Relaxed structures: GeSi2C2Sn

In GeSi2C2Sn, every Si atom was replaced by Ti, V, Zr or Pb. Each began in the structure of GeSi2C2Sn, and the atoms and the lattice relaxed within its symmetry.

GeSi2C2Sn (I-4m2), relaxed in r2SCAN:
{"group": "I-4m2", "cell": {"a": 3.494, "c": 15.175}, "sites": [["C", "4e", 0, 0, 0.1632], ["Ge", "2b", 0, 0, 0.5], ["Si", "4f", 0, 0.5, 0.0985], ["Sn", "2d", 0, 0.5, 0.75]]}

GeSi2C2Sn (I-4m2), relaxed in HSE06:
{"group": "I-4m2", "cell": {"a": 3.486, "c": 15.156}, "sites": [["C", "4e", 0, 0, 0.1638], ["Ge", "2b", 0, 0, 0.5], ["Si", "4f", 0, 0.5, 0.0989], ["Sn", "2d", 0, 0.5, 0.75]]}

GeSi2C2Sn (I-4m2), relaxed in HISS:
{"group": "I-4m2", "cell": {"a": 3.468, "c": 15.065}, "sites": [["C", "4e", 0, 0, 0.1642], ["Ge", "2b", 0, 0, 0.5], ["Si", "4f", 0, 0.5, 0.0988], ["Sn", "2d", 0, 0.5, 0.75]]}

GeTi2C2Sn (I-4m2), unstable to distortion according to a learned potential, relaxed in PBEsol:
{"group": "I-4m2", "cell": {"a": 3.321, "c": 18.29}, "sites": [["C", "4e", 0, 0, 0.1749], ["Ge", "2b", 0, 0, 0.5], ["Sn", "2d", 0, 0.5, 0.75], ["Ti", "4f", 0, 0.5, 0.1134]]}

GeTi2C2Sn (I-4m2), unstable to distortion according to a learned potential, relaxed in HSE06:
{"group": "I-4m2", "cell": {"a": 3.313, "c": 18.547}, "sites": [["C", "4e", 0, 0, 0.177], ["Ge", "2b", 0, 0, 0.5], ["Sn", "2d", 0, 0.5, 0.75], ["Ti", "4f", 0, 0.5, 0.1158]]}

GeTi2C2Sn (I-4m2), unstable to distortion according to a learned potential, relaxed in HISS:
{"group": "I-4m2", "cell": {"a": 3.3, "c": 18.5}, "sites": [["C", "4e", 0, 0, 0.1778], ["Ge", "2b", 0, 0, 0.5], ["Sn", "2d", 0, 0.5, 0.75], ["Ti", "4f", 0, 0.5, 0.1164]]}

GeV2C2Sn (I-4m2), spin-polarized, unstable to distortion according to a learned potential, relaxed in PBEsol:
{"group": "I-4m2", "cell": {"a": 3.311, "c": 17.353}, "sites": [["C", "4e", 0, 0, 0.1698], ["Ge", "2b", 0, 0, 0.5], ["Sn", "2d", 0, 0.5, 0.75], ["V", "4f", 0, 0.5, 0.1111]]}

GeV2C2Sn (I-4m2), spin-polarized, unstable to distortion according to a learned potential, relaxed in HSE06:
{"group": "I-4m2", "cell": {"a": 3.294, "c": 18.153}, "sites": [["C", "4e", 0, 0, 0.1736], ["Ge", "2b", 0, 0, 0.5], ["Sn", "2d", 0, 0.5, 0.75], ["V", "4f", 0, 0.5, 0.1133]]}

GeV2C2Sn (I-4m2), spin-polarized, unstable to distortion according to a learned potential, relaxed in HISS:
{"group": "I-4m2", "cell": {"a": 3.31, "c": 18.271}, "sites": [["C", "4e", 0, 0, 0.1761], ["Ge", "2b", 0, 0, 0.5], ["Sn", "2d", 0, 0.5, 0.75], ["V", "4f", 0, 0.5, 0.1149]]}

GeZr2C2Sn (I-4m2), unstable to distortion according to a learned potential, relaxed in PBEsol:
{"group": "I-4m2", "cell": {"a": 3.421, "c": 19.418}, "sites": [["C", "4e", 0, 0, 0.1812], ["Ge", "2b", 0, 0, 0.5], ["Sn", "2d", 0, 0.5, 0.75], ["Zr", "4f", 0, 0.5, 0.1153]]}

GeZr2C2Sn (I-4m2), unstable to distortion according to a learned potential, relaxed in HSE06:
{"group": "I-4m2", "cell": {"a": 3.46, "c": 19.292}, "sites": [["C", "4e", 0, 0, 0.1819], ["Ge", "2b", 0, 0, 0.5], ["Sn", "2d", 0, 0.5, 0.75], ["Zr", "4f", 0, 0.5, 0.1163]]}

GeZr2C2Sn (I-4m2), unstable to distortion according to a learned potential, relaxed in HISS:
{"group": "I-4m2", "cell": {"a": 3.464, "c": 19.137}, "sites": [["C", "4e", 0, 0, 0.1826], ["Ge", "2b", 0, 0, 0.5], ["Sn", "2d", 0, 0.5, 0.75], ["Zr", "4f", 0, 0.5, 0.1169]]}

GePb2C2Sn (I-4m2), unstable to distortion according to a learned potential, relaxed in r2SCAN:
{"group": "I-4m2", "cell": {"a": 3.688, "c": 19.411}, "sites": [["C", "4e", 0, 0, 0.1874], ["Ge", "2b", 0, 0, 0.5], ["Pb", "4f", 0, 0.5, 0.1153], ["Sn", "2d", 0, 0.5, 0.75]]}

GePb2C2Sn (I-4m2), unstable to distortion according to a learned potential, relaxed in PBEsol:
{"group": "I-4m2", "cell": {"a": 3.64, "c": 19.591}, "sites": [["C", "4e", 0, 0, 0.1876], ["Ge", "2b", 0, 0, 0.5], ["Pb", "4f", 0, 0.5, 0.1163], ["Sn", "2d", 0, 0.5, 0.75]]}

GePb2C2Sn (I-4m2), unstable to distortion according to a learned potential, relaxed in HSE06:
{"group": "I-4m2", "cell": {"a": 3.617, "c": 20.055}, "sites": [["C", "4e", 0, 0, 0.1886], ["Ge", "2b", 0, 0, 0.5], ["Pb", "4f", 0, 0.5, 0.1188], ["Sn", "2d", 0, 0.5, 0.75]]}

GePb2C2Sn (I-4m2), unstable to distortion according to a learned potential, relaxed in HISS:
{"group": "I-4m2", "cell": {"a": 3.59, "c": 19.979}, "sites": [["C", "4e", 0, 0, 0.1888], ["Ge", "2b", 0, 0, 0.5], ["Pb", "4f", 0, 0.5, 0.1195], ["Sn", "2d", 0, 0.5, 0.75]]}

GeTi2C2Sn (I-4m2), held on the lattice of GeSi2C2Sn, relaxed in r2SCAN:
{"group": "I-4m2", "cell": {"a": 3.494, "c": 15.175}, "sites": [["C", "4e", 0, 0, 0.1705], ["Ge", "2b", 0, 0, 0.5], ["Sn", "2d", 0, 0.5, 0.75], ["Ti", "4f", 0, 0.5, 0.1073]]}

GeTi2C2Sn (I-4m2), held on the lattice of GeSi2C2Sn, relaxed in PBEsol:
{"group": "I-4m2", "cell": {"a": 3.473, "c": 15.226}, "sites": [["C", "4e", 0, 0, 0.1703], ["Ge", "2b", 0, 0, 0.5], ["Sn", "2d", 0, 0.5, 0.75], ["Ti", "4f", 0, 0.5, 0.1079]]}

GeTi2C2Sn (I-4m2), held on the lattice of GeSi2C2Sn, relaxed in HSE06:
{"group": "I-4m2", "cell": {"a": 3.486, "c": 15.157}, "sites": [["C", "4e", 0, 0, 0.1706], ["Ge", "2b", 0, 0, 0.5], ["Sn", "2d", 0, 0.5, 0.75], ["Ti", "4f", 0, 0.5, 0.1076]]}

GeTi2C2Sn (I-4m2), held on the lattice of GeSi2C2Sn, relaxed in HISS:
{"group": "I-4m2", "cell": {"a": 3.468, "c": 15.067}, "sites": [["C", "4e", 0, 0, 0.171], ["Ge", "2b", 0, 0, 0.5], ["Sn", "2d", 0, 0.5, 0.75], ["Ti", "4f", 0, 0.5, 0.1074]]}
